Monoclinic Ca2Fe3CoSi2P2 from first principles

Ca2Fe3CoSi2P2 was modelled from CaCo2SiP (I4mm) by replacing 75% of the Co by Fe in an ordered pattern.

We optimised the atoms and lattice with plane-wave r2SCAN, keeping the symmetry. For comparison we relaxed it with PBEsol and the machine-learned potential MACE-MPA-0.

Computing times, on virtual CPUs of a shared AMD EPYC server
Method | k-points | One run
r2SCAN | 6×6×6 | 2 min on 1 CPU
PBEsol | 6×6×6 | 65 s on 1 CPU
r2SCAN (second run) | 6×6×6 | 74 s on 1 CPU
MACE-MPA-0 | n/a | under 1 s on 1 CPU
One run is the wall time to compute the 10-atom cell from scratch, at fixed geometry with those k-points, plus any analysis of its bands, orbitals and charges, which differs between methods.

The properties listed below are for a state with no moment on Co or Fe. The formation energy's elemental references include orthorhombic P. The density of states is a broadened average over interpolated bands, and can be 20% or more from the value at the Fermi level itself.

Property | Method and value
Formation energy (eV/atom) | r2SCAN gives −0.582, PBEsol gives −0.795, MACE-MPA-0 gives −0.705
Volume per atom (Å³) | r2SCAN gives 14.47, PBEsol gives 14.14, MACE-MPA-0 gives 14.77
Bulk modulus (GPa) | PBEsol gives 124, MACE-MPA-0 gives 106
Density of states within 0.4 eV of E_F (states/eV per atom) | r2SCAN gives 0.57, PBEsol gives 0.64
Shear modulus (GPa) | PBEsol gives 94, MACE-MPA-0 gives 78

It has no band gap in r2SCAN, and the states at the Fermi level are mainly Fe d.

At 0 K, r2SCAN finds no imaginary vibration at the zone centre. Its r2SCAN energy of mixing from CaCo2SiP and CaFe2SiP in the I4mm structure is −16 meV/atom.

The crystal is monoclinic (C2). Its primitive cell in POSCAR format:
Ca2Fe3CoSi2P2
1.0
-3.8513 3.8564 0
-3.8514 -3.8566 0
1.9257 1.9283 4.8727
Si P Ca Fe Co
2 2 2 3 1
Direct
0.9981 0.3594 0.7217
0.5019 0.8623 0.7217
0.502 0.1343 0.2726
0.998 0.6383 0.2726
0.0016 0.9997 0.9992
0.4984 0.4995 0.9992
0.75 0.4936 0.4872
0.25 0.9939 0.4877
0.75 0.9934 0.4868
0.25 0.4944 0.4888